Relaxed structures: Cu2As

Films of Cu2As with (100) faces were cut to different thicknesses. Each has the bulk's composition, and bare surfaces. The in-plane lattice was held at the bulk's, and all atoms relaxed.

Cu2As (P4/nmm), relaxed in r2SCAN (VASP):
{"group": "P4/nmm", "origin": 2, "cell": {"a": 3.779, "c": 5.881}, "sites": [["As", "2c", 0.25, 0.25, 0.2855], ["Cu", "2a", 0.25, 0.75, 0], ["Cu", "2c", 0.25, 0.25, 0.6981]]}

The (100) surface of Cu2As (P4/nmm), 3.8 Å film, relaxed in r2SCAN (VASP):
6
Lattice="3.7788 0 0 0 5.8809 0 0 0 14.8756" pbc="T T F"
As 1.889 4.387 6.216
Cu 0 0.049 6.676
Cu 1.889 2.184 7.2
Cu 0 3.697 7.676
Cu 1.889 5.832 8.2
As 0 1.494 8.659

The (100) surface of Cu2As (P4/nmm), 3.8 Å film, relaxed in PBEsol (VASP):
6
Lattice="3.7502 0 0 0 5.8548 0 0 0 14.8756" pbc="T T F"
As 1.875 4.374 6.207
Cu 0 0.079 6.662
Cu 1.875 2.157 7.179
Cu 0 3.698 7.697
Cu 1.875 5.776 8.213
As 0 1.48 8.669

The (100) surface of Cu2As (P4/nmm), 5.6 Å film, relaxed in r2SCAN (VASP):
9
Lattice="3.7788 0 0 0 5.8809 0 0 0 16.7512" pbc="T T F"
As 1.889 4.333 6.227
Cu 0 5.686 6.624
Cu 1.889 2.163 7.051
As 0 1.469 8.376
Cu 0 3.851 8.376
Cu 1.889 5.647 8.376
Cu 1.889 2.163 9.701
Cu 0 5.686 10.127
As 1.889 4.333 10.524

The (100) surface of Cu2As (P4/nmm), 7.5 Å film, relaxed in r2SCAN (VASP):
12
Lattice="3.7788 0 0 0 5.8809 0 0 0 18.6268" pbc="T T F"
As 1.889 4.441 6.254
Cu 0 0.067 6.596
Cu 1.889 2.192 6.992
Cu 0 4.034 8.131
Cu 1.889 0 8.331
As 0 1.662 8.465
As 1.889 4.218 10.162
Cu 0 0 10.296
Cu 1.889 1.847 10.495
Cu 0 3.689 11.634
Cu 1.889 5.814 12.031
As 0 1.44 12.373

The (100) surface of Cu2As (P4/nmm), 9.4 Å film, relaxed in r2SCAN (VASP):
15
Lattice="3.7788 0 0 0 5.8809 0 0 0 20.5024" pbc="T T F"
As 1.889 4.349 6.33
Cu 0 5.859 6.597
Cu 1.889 2.033 6.904
Cu 0 4.002 8.236
As 0 1.625 8.406
Cu 1.889 5.774 8.368
Cu 1.889 1.687 10.251
As 1.889 4.129 10.251
Cu 0 5.752 10.251
As 0 1.625 12.096
Cu 1.889 5.774 12.134
Cu 0 4.002 12.267
Cu 1.889 2.033 13.598
Cu 0 5.859 13.905
As 1.889 4.349 14.172
